Relaxed structures: Cu2Ge

In Cu2Ge, a fraction x of the Ge atoms was replaced by Si. Every composition used one cell of 12 atoms with 4 of these sites, and the atoms and the lattice relaxed.

Cu2Ge (P4/nmm), relaxed in r2SCAN (VASP):
{"group": "P4/nmm", "origin": 2, "cell": {"a": 3.703, "c": 5.937}, "sites": [["Cu", "2a", 0.25, 0.75, 0], ["Cu", "2c", 0.25, 0.25, 0.2976], ["Ge", "2c", 0.25, 0.25, 0.7046]]}

Cu2Ge (P4/nmm), relaxed in PBEsol (GPAW):
{"group": "P4/nmm", "origin": 2, "cell": {"a": 3.689, "c": 5.939}, "sites": [["Cu", "2a", 0.25, 0.75, 0], ["Cu", "2c", 0.25, 0.25, 0.7046], ["Ge", "2c", 0.25, 0.25, 0.2992]]}

Cu8SiGe3 (I4mm), relaxed in PBEsol (GPAW):
{"group": "I4mm", "cell": {"a": 5.189, "c": 11.822}, "sites": [["Cu", "2a", 0, 0, 0.3968], ["Cu", "2a", 0, 0, 0.9046], ["Cu", "4b", 0, 0.5, 0.1009], ["Cu", "8c", 0.2497, 0.2497, 0.2485], ["Ge", "2a", 0, 0, 0.599], ["Ge", "4b", 0, 0.5, 0.399], ["Si", "2a", 0, 0, 0.1058]]}

Cu4SiGe (Imma), relaxed in PBEsol (GPAW):
{"group": "Imma", "cell": {"a": 5.159, "b": 5.16, "c": 11.766}, "sites": [["Cu", "4e", 0, 0.25, 0.3518], ["Cu", "4e", 0, 0.25, 0.8446], ["Cu", "8f", 0.2493, 0, 0.5], ["Ge", "4e", 0, 0.25, 0.1504], ["Si", "4e", 0, 0.25, 0.6441]]}

Cu8Si3Ge (I4mm), relaxed in PBEsol (GPAW):
{"group": "I4mm", "cell": {"a": 5.13, "c": 11.712}, "sites": [["Cu", "2a", 0, 0, 0.1004], ["Cu", "2a", 0, 0, 0.5938], ["Cu", "4b", 0, 0.5, 0.4044], ["Cu", "8c", 0.2496, 0.2496, 0.2486], ["Ge", "2a", 0, 0, 0.8998], ["Si", "2a", 0, 0, 0.3941], ["Si", "4b", 0, 0.5, 0.1043]]}

Cu2Si (P4/nmm), relaxed in r2SCAN (VASP):
{"group": "P4/nmm", "origin": 2, "cell": {"a": 3.616, "c": 5.818}, "sites": [["Cu", "2a", 0.25, 0.75, 0], ["Cu", "2c", 0.25, 0.25, 0.6882], ["Si", "2c", 0.25, 0.25, 0.2883]]}

Cu2Si (P4/nmm), relaxed in PBEsol (GPAW):
{"group": "P4/nmm", "origin": 2, "cell": {"a": 3.606, "c": 5.828}, "sites": [["Cu", "2a", 0.25, 0.75, 0], ["Cu", "2c", 0.25, 0.25, 0.6897], ["Si", "2c", 0.25, 0.25, 0.2913]]}
